Relaxed structures: MoPt2

In MoPt2, one Mo atom in 12 was replaced by W or Pb. All runs used one cell of 36 atoms, in which the atoms and the lattice relaxed.

MoPt2 (Cmcm), relaxed in r2SCAN:
{"group": "Cmcm", "cell": {"a": 8.325, "b": 4.83, "c": 4.524}, "sites": [["Mo", "4c", 0, 0.1779, 0.25], ["Pt", "8g", 0.1645, 0.3241, 0.75]]}

MoPt2 (Cmcm), relaxed in PBEsol:
{"group": "Cmcm", "cell": {"a": 8.283, "b": 4.804, "c": 4.499}, "sites": [["Mo", "4c", 0, 0.1781, 0.25], ["Pt", "8g", 0.1646, 0.3241, 0.75]]}

W substituting for Mo in MoPt2 (Cmcm), 1 in 12, relaxed in r2SCAN:
{"group": "Amm2", "cell": {"a": 9.052, "b": 8.325, "c": 14.49}, "sites": [["Mo", "2a", 0, 0, 0.0594], ["Mo", "2a", 0, 0, 0.7261], ["Mo", "2b", 0.5, 0, 0.0593], ["Mo", "2b", 0.5, 0, 0.3926], ["Mo", "2b", 0.5, 0, 0.726], ["Mo", "4c", 0.25, 0, 0.9407], ["Mo", "4c", 0.2504, 0, 0.6075], ["Mo", "4c", 0.2507, 0, 0.2736], ["Pt", "4d", 0, 0.1643, 0.2258], ["Pt", "4d", 0, 0.1644, 0.5587], ["Pt", "4d", 0, 0.1646, 0.8919], ["Pt", "4e", 0.5, 0.1645, 0.892], ["Pt", "4e", 0.5, 0.1645, 0.5585], ["Pt", "4e", 0.5, 0.1647, 0.2252], ["Pt", "8f", 0.2495, 0.1643, 0.4413], ["Pt", "8f", 0.2499, 0.1646, 0.1079], ["Pt", "8f", 0.2502, 0.1645, 0.7747], ["W", "2a", 0, 0, 0.3929]]}

W substituting for Mo in MoPt2 (Cmcm), 1 in 12, relaxed in PBEsol:
{"group": "Amm2", "cell": {"a": 9.002, "b": 8.284, "c": 14.412}, "sites": [["Mo", "2a", 0, 0, 0.0595], ["Mo", "2a", 0, 0, 0.7261], ["Mo", "2b", 0.5, 0, 0.0594], ["Mo", "2b", 0.5, 0, 0.3927], ["Mo", "2b", 0.5, 0, 0.7261], ["Mo", "4c", 0.2501, 0, 0.9406], ["Mo", "4c", 0.2503, 0, 0.6074], ["Mo", "4c", 0.2507, 0, 0.2736], ["Pt", "4d", 0, 0.1644, 0.2257], ["Pt", "4d", 0, 0.1645, 0.5588], ["Pt", "4d", 0, 0.1646, 0.892], ["Pt", "4e", 0.5, 0.1645, 0.892], ["Pt", "4e", 0.5, 0.1645, 0.5586], ["Pt", "4e", 0.5, 0.1647, 0.2252], ["Pt", "8f", 0.2496, 0.1644, 0.4413], ["Pt", "8f", 0.25, 0.1646, 0.1079], ["Pt", "8f", 0.2501, 0.1645, 0.7747], ["W", "2a", 0, 0, 0.3929]]}

Pb substituting for Mo in MoPt2 (Cmcm), 1 in 12, relaxed in r2SCAN:
{"group": "Amm2", "cell": {"a": 9.104, "b": 8.359, "c": 14.557}, "sites": [["Mo", "2a", 0, 0, 0.0614], ["Mo", "2a", 0, 0, 0.7272], ["Mo", "2b", 0.5, 0, 0.0584], ["Mo", "2b", 0.5, 0, 0.3914], ["Mo", "2b", 0.5, 0, 0.7254], ["Mo", "4c", 0.2504, 0, 0.9408], ["Mo", "4c", 0.2506, 0, 0.6073], ["Mo", "4c", 0.2638, 0, 0.2722], ["Pb", "2a", 0, 0, 0.3928], ["Pt", "4d", 0, 0.1576, 0.8932], ["Pt", "4d", 0, 0.1661, 0.2237], ["Pt", "4d", 0, 0.167, 0.5633], ["Pt", "4e", 0.5, 0.163, 0.8903], ["Pt", "4e", 0.5, 0.164, 0.5582], ["Pt", "4e", 0.5, 0.1663, 0.223], ["Pt", "8f", 0.2493, 0.1653, 0.7746], ["Pt", "8f", 0.2508, 0.1641, 0.1078], ["Pt", "8f", 0.2563, 0.1676, 0.4424]]}

Pb substituting for Mo in MoPt2 (Cmcm), 1 in 12, relaxed in PBEsol:
{"group": "Amm2", "cell": {"a": 9.05, "b": 8.317, "c": 14.479}, "sites": [["Mo", "2a", 0, 0, 0.061], ["Mo", "2a", 0, 0, 0.7269], ["Mo", "2b", 0.5, 0, 0.0587], ["Mo", "2b", 0.5, 0, 0.3917], ["Mo", "2b", 0.5, 0, 0.7255], ["Mo", "4c", 0.2504, 0, 0.9409], ["Mo", "4c", 0.2504, 0, 0.6073], ["Mo", "4c", 0.2626, 0, 0.2723], ["Pb", "2a", 0, 0, 0.3923], ["Pt", "4d", 0, 0.1577, 0.893], ["Pt", "4d", 0, 0.1665, 0.2233], ["Pt", "4d", 0, 0.167, 0.5628], ["Pt", "4e", 0.5, 0.163, 0.8904], ["Pt", "4e", 0.5, 0.1641, 0.5583], ["Pt", "4e", 0.5, 0.1663, 0.2233], ["Pt", "8f", 0.2493, 0.1653, 0.7747], ["Pt", "8f", 0.2509, 0.1641, 0.1079], ["Pt", "8f", 0.2563, 0.1677, 0.4425]]}
